Y2CoGe3 (Cm)

Y2CoGe3 was built from Y2CoSn3 (Cm) by replacing Sn by Ge.

We optimised the atoms and lattice with plane-wave r2SCAN, keeping the symmetry. For comparison we relaxed it with the hybrid HSE06.

Computing times, on virtual CPUs of a shared AMD EPYC server
Method | k-points | One run
r2SCAN | 10×10×7 | 3.7 min on 1 CPU
r2SCAN+rVV10 | 10×10×7 | 1.9 min on 1 CPU
HSE06 | 8×8×6 | 1.9 min on 6 CPUs
PBEsol+DMFT (w2dynamics) | 10×10×10 | not given
One run is the wall time to compute the 6-atom cell from scratch, at fixed geometry with those k-points, plus any analysis of its bands, orbitals and charges, which differs between methods. DMFT's k-points and times are for primitive cells, which can have fewer atoms, and one run covers its bands and all the iterations of its loop.

The properties listed below are for a state with no moment on Co. The plasma energy is the unscreened one, from the bands' slopes on the Fermi surface, which was sampled on a fine grid of its own, and not on the k-mesh. It is not the plasmon's energy, which is shifted by transitions between bands. Among metals that have been measured, Drude fits to optical data mostly come within 10% of such values for simple and noble metals. They are up to about 40% lower for transition metals and their compounds, and lower still for strongly correlated ones. The mean over directions is a root mean square. The resistivity is only the part that phonons cause in a perfect, ordered crystal, by the Boltzmann equation with harmonic phonons and no thermal expansion. In tests, half of 74 compounds measured 1.1 to 2 times r2SCAN's value, or 1.2 to 2.1 times PBEsol's, in part from their defects. A quarter measured more, carbides often several times as much, and a few about a third less than was computed. With a mean free path under about 3 nm a real metal's resistivity begins to saturate. That is left out, and may be why PBEsol puts titanium's and vanadium's about 25% high. Vanadium's is 60% high in r2SCAN, which makes its coupling too strong. The mean over directions is the inverse of the mean conductivity, and is near a polycrystal's value. HSE06 tends to make a metal's bands too wide and its moments too large, so a GGA is often nearer to measurement.

data_Y2CoGe3
_symmetry_space_group_name_H-M 'Cm'
_symmetry_Int_Tables_number 8
_cell_length_a 10.498
_cell_length_b 4.155
_cell_length_c 6.957
_cell_angle_alpha 90
_cell_angle_beta 130.83
_cell_angle_gamma 90
loop_
_atom_site_label
_atom_site_fract_x
_atom_site_fract_y
_atom_site_fract_z
Co1 0.6152 0 0.4516
Y1 0.9953 0 0.9936
Y2 0.8828 0 0.4075
Ge1 0.6306 0 0.8119
Ge2 0.3361 0 0.0777
Ge3 0.2388 0 0.5623

Property | Method and value
Formation energy (eV/atom) | r2SCAN gives −0.637, HSE06 gives −0.587
Volume per atom (Å³) | r2SCAN gives 19.13, HSE06 gives 18.94
Resistivity from phonons at 300 K (mean over directions), in μΩ cm | r2SCAN gives 92.7
Drude plasma energy (mean over directions), in eV | r2SCAN gives 2.83

It has no band gap in r2SCAN, and the states at the Fermi level are mainly Y d, Co d and Ge p. It has none in HSE06 either. Dynamical mean-field theory (PBEsol+DMFT in w2dynamics; U = 7.3 eV and J = 0.88 eV on Co d) describes the paramagnet at 600 K. Such results depend on U and J. The paramagnet is a Fermi liquid. It has a mass enhancement of 1.1 and no large unscreened d moment.

At 0 K, r2SCAN finds no imaginary vibration in a supercell of 108 atoms.